Relaxed structures: SnSi2Ge3

In SnSi2Ge3, every Sn atom was replaced by Zr, Hf, Ta or Pb. Each began in the structure of SnSi2Ge3, and the atoms and the lattice relaxed within its symmetry.

TaSi2Ge3 (P3m1), unstable to distortion according to a learned potential, relaxed in PBE (Quantum ESPRESSO):
{"group": "P3m1", "cell": {"a": 3.918, "c": 10.348}, "sites": [["Ge", "1a", 0, 0, 0.2286], ["Ge", "1b", "1/3", "2/3", 0.5944], ["Ge", "1c", "2/3", "1/3", 0.9145], ["Si", "1a", 0, 0, 0.9922], ["Si", "1c", "2/3", "1/3", 0.678], ["Ta", "1b", "1/3", "2/3", 0.3424]]}

PbSi2Ge3 (P3m1), held on the lattice of SnSi2Ge3, relaxed in PBE (Quantum ESPRESSO):
{"group": "P3m1", "cell": {"a": 4.097, "c": 10.074}, "sites": [["Ge", "1a", 0, 0, 0.2233], ["Ge", "1b", "1/3", "2/3", 0.6073], ["Ge", "1c", "2/3", "1/3", 0.9163], ["Pb", "1b", "1/3", "2/3", 0.3378], ["Si", "1a", 0, 0, 0.9879], ["Si", "1c", "2/3", "1/3", 0.6775]]}
